Relaxed structures: LaSbSc2O6

Hydrostatic pressure was applied to LaSbSc2O6. The atoms and the lattice relaxed at each pressure.

LaSbSc2O6 (R32), unstable to distortion according to a learned potential, relaxed in r2SCAN (VASP):
{"group": "R32", "cell": {"a": 5.726, "c": 13.868}, "sites": [["La", "3b", 0, 0, 0.5], ["O", "9d", 0, 0.3879, 0], ["O", "9e", 0, 0.5936, 0.5], ["Sb", "3a", 0, 0, 0], ["Sc", "6c", 0, 0, 0.2485]]}

LaSbSc2O6 (R32), at 4 GPa, relaxed in r2SCAN (VASP):
{"group": "R32", "cell": {"a": 5.692, "c": 13.692}, "sites": [["La", "3b", 0, 0, 0.5], ["O", "9d", 0, 0.3886, 0], ["O", "9e", 0, 0.5929, 0.5], ["Sb", "3a", 0, 0, 0], ["Sc", "6c", 0, 0, 0.2487]]}

LaSbSc2O6 (R32), at 4 GPa, relaxed in PBEsol (VASP):
{"group": "R32", "cell": {"a": 5.668, "c": 13.54}, "sites": [["La", "3b", 0, 0, 0.5], ["O", "9d", 0, 0.3902, 0], ["O", "9e", 0, 0.5932, 0.5], ["Sb", "3a", 0, 0, 0], ["Sc", "6c", 0, 0, 0.2487]]}

LaSbSc2O6 (R32), at 8 GPa, relaxed in r2SCAN (VASP):
{"group": "R32", "cell": {"a": 5.662, "c": 13.534}, "sites": [["La", "3b", 0, 0, 0.5], ["O", "9d", 0, 0.3892, 0], ["O", "9e", 0, 0.5924, 0.5], ["Sb", "3a", 0, 0, 0], ["Sc", "6c", 0, 0, 0.2488]]}

LaSbSc2O6 (R32), at 8 GPa, relaxed in PBEsol (VASP):
{"group": "R32", "cell": {"a": 5.639, "c": 13.383}, "sites": [["La", "3b", 0, 0, 0.5], ["O", "9d", 0, 0.3907, 0], ["O", "9e", 0, 0.5927, 0.5], ["Sb", "3a", 0, 0, 0], ["Sc", "6c", 0, 0, 0.2488]]}

LaSbSc2O6 (R32), at 12 GPa, relaxed in r2SCAN (VASP):
{"group": "R32", "cell": {"a": 5.634, "c": 13.391}, "sites": [["La", "3b", 0, 0, 0.5], ["O", "9d", 0, 0.3896, 0], ["O", "9e", 0, 0.592, 0.5], ["Sb", "3a", 0, 0, 0], ["Sc", "6c", 0, 0, 0.2489]]}

LaSbSc2O6 (R32), at 12 GPa, relaxed in PBEsol (VASP):
{"group": "R32", "cell": {"a": 5.612, "c": 13.24}, "sites": [["La", "3b", 0, 0, 0.5], ["O", "9d", 0, 0.391, 0], ["O", "9e", 0, 0.5924, 0.5], ["Sb", "3a", 0, 0, 0], ["Sc", "6c", 0, 0, 0.2489]]}

LaSbSc2O6 (R32), at 16 GPa, relaxed in r2SCAN (VASP):
{"group": "R32", "cell": {"a": 5.609, "c": 13.259}, "sites": [["La", "3b", 0, 0, 0.5], ["O", "9d", 0, 0.3899, 0], ["O", "9e", 0, 0.5917, 0.5], ["Sb", "3a", 0, 0, 0], ["Sc", "6c", 0, 0, 0.249]]}

LaSbSc2O6 (R32), at 16 GPa, relaxed in PBEsol (VASP):
{"group": "R32", "cell": {"a": 5.587, "c": 13.11}, "sites": [["La", "3b", 0, 0, 0.5], ["O", "9d", 0, 0.3912, 0], ["O", "9e", 0, 0.5921, 0.5], ["Sb", "3a", 0, 0, 0], ["Sc", "6c", 0, 0, 0.249]]}
